Relaxed structures: MoSi4C5

The amount of N in MoSi4C5 was varied, by putting it in place of one C atom (site 5 of 5) in cells of 40 and 10 atoms. In each cell the atoms and the lattice relaxed.

N substituting for C (site 5 of 5) in MoSi4C5 (P3m1), 5% N, relaxed in r2SCAN (VASP):
{"group": "P3m1", "cell": {"a": 6.166, "c": 13.13}, "sites": [["C", "1a", 0, 0, 0.1576], ["C", "1b", "1/3", "2/3", 0.5407], ["C", "1b", "1/3", "2/3", 0.967], ["C", "1c", "2/3", "1/3", 0.349], ["C", "3d", 0.0053, 0.5027, 0.7333], ["C", "3d", 0.1667, 0.3333, 0.3491], ["C", "3d", 0.3331, 0.1665, 0.9659], ["C", "3d", 0.3334, 0.1667, 0.5412], ["C", "3d", 0.5, 0.0001, 0.1577], ["Mo", "1b", "1/3", "2/3", 0.8081], ["Mo", "3d", 0.3283, 0.1642, 0.8043], ["N", "1a", 0, 0, 0.7212], ["Si", "1a", 0, 0, 0.0117], ["Si", "1a", 0, 0, 0.5861], ["Si", "1b", "1/3", "2/3", 0.3958], ["Si", "1c", "2/3", "1/3", 0.2045], ["Si", "3d", 0.0007, 0.5004, 0.5888], ["Si", "3d", 0.1664, 0.3329, 0.2044], ["Si", "3d", 0.3335, 0.1667, 0.3959], ["Si", "3d", 0.5008, 0.0017, 0.0123]]}

N substituting for C (site 5 of 5) in MoSi4C5 (P3m1), 5% N, relaxed in PBEsol (Quantum ESPRESSO):
{"group": "P3m1", "cell": {"a": 6.153, "c": 13.115}, "sites": [["C", "1a", 0, 0, 0.1572], ["C", "1b", "1/3", "2/3", 0.5409], ["C", "1b", "1/3", "2/3", 0.9657], ["C", "1c", "2/3", "1/3", 0.3489], ["C", "3d", 0.0026, 0.5013, 0.7338], ["C", "3d", 0.1667, 0.3333, 0.3489], ["C", "3d", 0.3331, 0.1666, 0.9649], ["C", "3d", 0.3333, 0.1666, 0.5414], ["C", "3d", 0.5, 0.0001, 0.1572], ["Mo", "1b", "1/3", "2/3", 0.8078], ["Mo", "3d", 0.3278, 0.1639, 0.8053], ["N", "1a", 0, 0, 0.7235], ["Si", "1a", 0, 0, 0.0115], ["Si", "1a", 0, 0, 0.5868], ["Si", "1b", "1/3", "2/3", 0.3959], ["Si", "1c", "2/3", "1/3", 0.2043], ["Si", "3d", 0.0005, 0.5003, 0.5891], ["Si", "3d", 0.1665, 0.3331, 0.2042], ["Si", "3d", 0.3333, 0.1667, 0.396], ["Si", "3d", 0.5007, 0.0014, 0.0118]]}

N substituting for C (site 5 of 5) in MoSi4C5 (P3m1), 20% N, relaxed in r2SCAN (VASP):
10
Lattice="3.0466 0 0 -1.5233 2.6384 0 0 0 13.2033" pbc="T T T"
Si 0 1.759 0.181
C 0 1.759 2.094
Si 1.523 0.879 2.716
C 1.523 0.879 4.611
Si 0 0 5.236
C 0 0 7.135
Si 0 1.759 7.755
N 0 1.759 9.518
Mo 0 0 10.686
C 0 0 12.784

N substituting for C (site 5 of 5) in MoSi4C5 (P3m1), 20% N, relaxed in PBEsol (Quantum ESPRESSO):
10
Lattice="3.0475 0 0 -1.5238 2.6393 0 0 0 13.1594" pbc="T T T"
Si 0 1.76 0.168
C 0 1.76 2.08
Si 1.524 0.88 2.701
C 1.524 0.88 4.599
Si 0 0 5.222
C 0 0 7.127
Si 0 1.76 7.743
N 0 1.76 9.523
Mo 0 0 10.631
C 0 0 12.715
